Tetragonal Ba2CaMg3 from first principles

The starting structure is a calculated one from the Alexandria database (agm005725585).

We optimised the atoms and lattice with plane-wave r2SCAN in our DFT code, keeping the symmetry. We then ran TASK (VASP) on the result. For comparison we relaxed it with PBEsol (our DFT code) and the machine-learned potential MACE-MPA-0.

Computing times, on virtual CPUs of a shared AMD EPYC server
Method | k-points | One run
r2SCAN (our DFT code) | 10×10×3 | 50 s on 1 CPU
r2SCAN (VASP) | 10×10×3 | not given
PBEsol (our DFT code) | 10×10×3 | 34 s on 1 CPU
TASK (VASP) | 10×10×3 | not given
r2SCAN+rVV10 (VASP) | 10×10×3 | not given
HSE06 (our DFT code) | 10×10×3 | 35 s on 8 CPUs
MACE-MPA-0 | n/a | under 1 s on 1 CPU
One run is the wall time to compute the 6-atom cell from scratch, at fixed geometry with those k-points, plus any analysis of its bands, orbitals and charges, which differs between methods.

TASK is a meta-GGA for band gaps, whose exchange depends strongly on the kinetic energy density, with LDA correlation. The density of states is a broadened average over interpolated bands, and can be 20% or more from the value at the Fermi level itself. The k-mesh alone can make changes of about 3% in the density of states, so its trend here is hardly resolved.

Formation energy (eV/atom): r2SCAN gives −0.053, PBEsol gives −0.070, MACE-MPA-0 gives −0.055
Bulk modulus (GPa): PBEsol gives 20, MACE-MPA-0 gives 18
Density of states within 0.4 eV of E_F (states/eV per atom): r2SCAN gives 0.89, PBEsol gives 0.91, TASK gives 0.81
Shear modulus (GPa): PBEsol gives 13, MACE-MPA-0 gives 12

Local-orbital optB88-vdW in the program CP2K has no result, as it failed a test of convergence. The hybrid MN12-SX in the program VASP has no result, as it failed a test of convergence.

At 0 K, PBEsol finds no imaginary vibration at the zone centre.

data_Ba2CaMg3
_symmetry_space_group_name_H-M 'P4/mmm'
_symmetry_Int_Tables_number 123
_cell_length_a 4.219
_cell_length_b 4.219
_cell_length_c 12.877
_cell_angle_alpha 90
_cell_angle_beta 90
_cell_angle_gamma 90
loop_
_atom_site_label
_atom_site_fract_x
_atom_site_fract_y
_atom_site_fract_z
Mg1 0.5 0.5 0.5
Mg2 0.5 0.5 0.1369
Ca1 0 0 0
Ba1 0 0 0.3218